Computed properties of ZrRhAuZn (I-4m2)

The starting structure is a calculated one from the Alexandria database (agm005185951).

Method
Structure relaxed by r2SCAN in our DFT code. Relaxed separately: PBEsol (our DFT code).

Computing times, on virtual CPUs of a shared AMD EPYC server
Method | k-points | One run
r2SCAN (our DFT code) | 13×13×13 | 96 s on 1 CPU
PBEsol (our DFT code) | 13×13×13 | 60 s on 1 CPU
TM (VASP) | 13×13×13 | not given
SCAN (VASP) | 13×13×13 | not given
HSE06 (our DFT code) | 11×11×11 | 2.6 min on 8 CPUs
HSEsol (our DFT code) | 11×11×11 | 2.2 min on 8 CPUs
PBEsol+DMFT (w2dynamics) | 14×14×14 | not given
One run is the wall time to compute the 4-atom cell from scratch, at fixed geometry with those k-points, plus any analysis of its bands, orbitals and charges, which differs between methods. DMFT's k-points and times are for primitive cells, which can have fewer atoms, and one run covers its bands and all the iterations of its loop.

The plasma energy is the unscreened one, from the bands' slopes on the Fermi surface, which was sampled on a fine grid of its own, and not on the k-mesh. It is not the plasmon's energy, which is shifted by transitions between bands. Among metals that have been measured, Drude fits to optical data mostly come within 10% of such values for simple and noble metals. They are up to about 40% lower for transition metals and their compounds, and lower still for strongly correlated ones. The mean over directions is a root mean square. Spin-orbit coupling can matter with Au: in tests on metals with 5d elements, it lowered the plasma energy by 5% typically and 17% at most. The product ρλ of resistivity and mean free path follows from the Fermi surface alone, which was sampled on a fine grid of its own, and not on the k-mesh. It assumes one mean free path λ for all electrons, and gives neither ρ nor λ by itself. The smaller it is, the less resistivity a thin film's or wire's surfaces add. As a guide to real films it is rough: among metals that have been measured, fits to resistivity against thickness match it for some, and are larger for most, at times tenfold. The mean over directions is a harmonic one. Spin-orbit coupling can matter with Au: in tests on W and Pt, it raised ρλ by 10 to 25%.

Properties
Method | Formation energy (eV/atom) | Volume per atom (Å³) | Drude plasma energy (mean over directions), in eV | Resistivity times mean free path, ρλ (mean over directions), in 10⁻¹⁶ Ω m²
r2SCAN | −0.606 | 16.31 | 1.95 | 59.6
PBEsol | −0.578 | 15.96 | 1.74 | 57.5

It has no band gap in r2SCAN, and the states at the Fermi level are mainly Zr d and Rh d. It has none in HSE06 or HSEsol either. In GPAW, PBEsol gives a Drude plasma energy (mean over directions) of 1.80 eV (while in our DFT code it gives 1.74 eV). Dynamical mean-field theory (PBEsol+DMFT in w2dynamics; U = 4.5 eV and J = 0.67 eV on Rh d) describes the paramagnet at 600 K. Such results depend on U and J. The paramagnet is a Fermi liquid. It has a mass enhancement of 1.0 and no large unscreened d moment.

Stability
At 0 K, r2SCAN finds no imaginary vibration in a supercell of 500 atoms.

Structure
The crystal is tetragonal (I-4m2). Its primitive cell in POSCAR format:
ZrRhAuZn
1.0
-2.0373 2.0373 3.9295
2.0373 -2.0373 3.9295
2.0373 2.0373 -3.9295
Zn Zr Rh Au
1 1 1 1
Direct
0.5 0.5 0
0 0 0
0.25 0.75 0.5
0.75 0.25 0.5